Tl2PbGeBr6 (R3)

This crystal was built from TlPbBr3 (R3c) by replacing 50% of the Pb by Sr in an ordered pattern, then replacing Sr by Ge.

How was it computed?
Structure relaxed by r2SCAN in our DFT code. Also run on that structure: the hybrid HSE06 (VASP). Relaxed separately: PBEsol (our DFT code) and the machine-learned potential SevenNet-l3i5.

Computing times, on virtual CPUs of a shared AMD EPYC server
Method | k-points | One run
r2SCAN (our DFT code) | 4×4×4 | 49 s on 1 CPU
PBEsol (our DFT code) | 4×4×4 | 31 s on 1 CPU
GLLB-SC (GPAW) | 4×4×4 | not given
MS0 (VASP) | 4×4×4 | not given
HSE06 (VASP) | 2×2×2 | not given
DD-PBE0 (VASP) | 2×2×2 | not given
SevenNet-l3i5 | n/a | under 1 s on 1 CPU
One run is the wall time to compute the 10-atom cell from scratch, at fixed geometry with those k-points, plus any analysis of its bands, orbitals and charges, which differs between methods. One run of DD-PBE0 (VASP) leaves out the run for its permittivity.

Spin-orbit coupling is left out of the properties listed below, though the crystal holds Pb and Tl. The formation energy's elemental references include the Br2 molecule.

Where are the atoms?
Trigonal, R3 (No. 146, hexagonal axes), with a = 8.070 Å, c = 19.509 Å
Br 9b (0.0175, 0.4136, 0.0470), 9b (0.3734, 0.2772, 0.2088)
Tl 3a (0, 0, 0.0130), 3a (0, 0, 0.5045)
Ge 3a (0, 0, 0.8002)
Pb 3a (0, 0, 0.2931)

Tl has 6 Br at 3.34 to 3.45 Å; Ge has 6 Br at 2.63 to 3.07 Å; Pb has 6 Br at 2.89 to 3.17 Å.

What does the calculation predict?
Property | Method and value
Band gap (eV) | r2SCAN gives 2.48, HSE06 gives 2.86, PBEsol gives 1.58
Formation energy (eV/atom) | r2SCAN gives −0.982, PBEsol gives −0.870, SevenNet-l3i5 gives −0.881
Volume per atom (Å³) | r2SCAN gives 36.68, PBEsol gives 34.50, SevenNet-l3i5 gives 41.08
Mean static permittivity | r2SCAN gives 22.9, PBEsol gives 47.6
Bulk modulus (GPa) | PBEsol gives 23, SevenNet-l3i5 gives 6
Harmonic-mean electron mass (m_e) | r2SCAN gives 0.430, PBEsol gives 0.361

In r2SCAN the gap is direct; the valence edge is mainly Br p; the conduction edge is mainly Pb p and Ge p.

What is known of its stability?
At 0 K, r2SCAN finds no imaginary vibration at the zone centre.